Crystal record: Ca2ZnCdSi2 (C2/m)

Ca2ZnCdSi2 was derived from CaZnSi (P63/mmc) by replacing 50% of the Zn by Cd in an ordered pattern.

Method
We optimised the atoms and lattice with plane-wave r2SCAN in our DFT code, keeping the symmetry. For comparison we relaxed it with the hybrid HSE06 (our DFT code), PBEsol (our DFT code) and the machine-learned potential PET-MAD-S 1.6.

Computing times, on virtual CPUs of a shared AMD EPYC server
Method | k-points | One run
r2SCAN (our DFT code) | 7×7×7 | 93 s on 2 CPUs
r2SCAN (VASP) | 7×7×7 | not given
PBEsol (our DFT code) | 7×7×7 | 1.8 min on 1 CPU
r2SCAN+D4 (our DFT code) | 7×7×7 | 73 s on 2 CPUs
HSE06 (our DFT code) | 7×7×7 | 60 s on 16 CPUs
PET-MAD-S 1.6 | n/a | under 1 s on 1 CPU
One run is the wall time to compute the 12-atom cell from scratch, at fixed geometry with those k-points, plus any analysis of its bands, orbitals and charges, which differs between methods.

HSE06 tends to make a metal's bands too wide and its moments too large, so a GGA is often nearer to measurement. The density of states is a broadened average over interpolated bands, and can be 20% or more from the value at the Fermi level itself.

Properties
Property | r2SCAN | HSE06 | PBEsol | PET-MAD-S 1.6
Formation energy (eV/atom) | −0.457 | −0.395 | −0.418 | −0.462
Volume per atom (Å³) | 22.31 | 22.59 | 21.47 | 22.44
Bulk modulus (GPa) | n/a | n/a | 54 | 54
Density of states within 0.4 eV of E_F (states/eV per atom) | 0.21 | 0.15 | 0.24 | n/a
Shear modulus (GPa) | n/a | n/a | 40 | 40
Debye temperature from elasticity (K) | n/a | n/a | 370 | 373

It has no band gap in r2SCAN. It has none in HSE06 either.

Stability
At 0 K, r2SCAN finds no imaginary vibration at the zone centre, though PBEsol finds it unstable, with imaginary vibration at the zone centre (down to 52i cm⁻¹).

Structure
The crystal is monoclinic (C2/m). Its primitive cell in fractional coordinates:
a, b, c = 4.325, 7.534, 9.292 Å; α, β, γ = 113.89°, 103.46°, 90°
Si 0.6283 0.9773 0.2565
Si 0.1218 0.445 0.2435
Si 0.3717 0.0227 0.7435
Si 0.8782 0.555 0.7565
Ca 0 0 0
Ca 0.5 0.5 0
Ca 0.7509 0.7401 0.5018
Ca 0.2491 0.2599 0.4982
Cd 0.8725 0.2054 0.745
Cd 0.1275 0.7946 0.255
Zn 0.3769 0.7085 0.7539
Zn 0.6231 0.2915 0.2461